Relaxed structures: ScTi2N3

In ScTi2N3, every Ti atom was replaced by V, Zr or Hf. Each began in the structure of ScTi2N3, and the atoms and the lattice relaxed within its symmetry.

ScTi2N3 (Immm), relaxed in AM05 (VASP):
{"group": "Immm", "cell": {"a": 3.024, "b": 4.288, "c": 9.085}, "sites": [["N", "2d", 0, 0.5, 0], ["N", "4j", 0, 0.5, 0.3271], ["Sc", "2a", 0, 0, 0], ["Ti", "4i", 0, 0, 0.3345]]}

ScTi2N3 (Immm), relaxed in rSCAN (VASP):
{"group": "Immm", "cell": {"a": 3.046, "b": 4.318, "c": 9.146}, "sites": [["N", "2d", 0, 0.5, 0], ["N", "4j", 0, 0.5, 0.3274], ["Sc", "2a", 0, 0, 0], ["Ti", "4i", 0, 0, 0.3345]]}

ScV2N3 (Immm), unstable to distortion according to a learned potential, relaxed in PBEsol (our DFT code):
{"group": "Immm", "cell": {"a": 2.936, "b": 4.196, "c": 8.969}, "sites": [["N", "2d", 0, 0.5, 0], ["N", "4j", 0, 0.5, 0.3259], ["Sc", "2a", 0, 0, 0], ["V", "4i", 0, 0, 0.3287]]}

ScV2N3 (Immm), unstable to distortion according to a learned potential, relaxed in rSCAN (VASP):
{"group": "Immm", "cell": {"a": 2.96, "b": 4.22, "c": 9.061}, "sites": [["N", "2d", 0, 0.5, 0], ["N", "4j", 0, 0.5, 0.3265], ["Sc", "2a", 0, 0, 0], ["V", "4i", 0, 0, 0.3271]]}

ScZr2N3 (Immm), relaxed in r2SCAN (our DFT code):
{"group": "Immm", "cell": {"a": 3.218, "b": 4.552, "c": 9.676}, "sites": [["N", "2d", 0, 0.5, 0], ["N", "4j", 0, 0.5, 0.3354], ["Sc", "2a", 0, 0, 0], ["Zr", "4i", 0, 0, 0.3352]]}

ScZr2N3 (Immm), relaxed in rSCAN (VASP):
{"group": "Immm", "cell": {"a": 3.217, "b": 4.551, "c": 9.673}, "sites": [["N", "2d", 0, 0.5, 0], ["N", "4j", 0, 0.5, 0.3351], ["Sc", "2a", 0, 0, 0], ["Zr", "4i", 0, 0, 0.3352]]}

ScHf2N3 (Immm), relaxed in r2SCAN (our DFT code):
{"group": "Immm", "cell": {"a": 3.19, "b": 4.506, "c": 9.58}, "sites": [["Hf", "4i", 0, 0, 0.3354], ["N", "2d", 0, 0.5, 0], ["N", "4j", 0, 0.5, 0.3322], ["Sc", "2a", 0, 0, 0]]}

ScHf2N3 (Immm), relaxed in AM05 (VASP):
{"group": "Immm", "cell": {"a": 3.165, "b": 4.47, "c": 9.503}, "sites": [["Hf", "4i", 0, 0, 0.3352], ["N", "2d", 0, 0.5, 0], ["N", "4j", 0, 0.5, 0.3317], ["Sc", "2a", 0, 0, 0]]}

ScHf2N3 (Immm), relaxed in rSCAN (VASP):
{"group": "Immm", "cell": {"a": 3.182, "b": 4.494, "c": 9.554}, "sites": [["Hf", "4i", 0, 0, 0.3354], ["N", "2d", 0, 0.5, 0], ["N", "4j", 0, 0.5, 0.3312], ["Sc", "2a", 0, 0, 0]]}

ScV2N3 (Immm), held on the lattice of ScTi2N3, relaxed in r2SCAN (our DFT code):
{"group": "Immm", "cell": {"a": 3.044, "b": 4.318, "c": 9.147}, "sites": [["N", "2d", 0, 0.5, 0], ["N", "4j", 0, 0.5, 0.3259], ["Sc", "2a", 0, 0, 0], ["V", "4i", 0, 0, 0.327]]}

ScV2N3 (Immm), held on the lattice of ScTi2N3, relaxed in PBEsol (our DFT code):
{"group": "Immm", "cell": {"a": 3.023, "b": 4.287, "c": 9.083}, "sites": [["N", "2d", 0, 0.5, 0], ["N", "4j", 0, 0.5, 0.3256], ["Sc", "2a", 0, 0, 0], ["V", "4i", 0, 0, 0.3277]]}

ScV2N3 (Immm), held on the lattice of ScTi2N3, relaxed in rSCAN (VASP):
{"group": "Immm", "cell": {"a": 3.046, "b": 4.318, "c": 9.146}, "sites": [["N", "2d", 0, 0.5, 0], ["N", "4j", 0, 0.5, 0.326], ["Sc", "2a", 0, 0, 0], ["V", "4i", 0, 0, 0.3268]]}
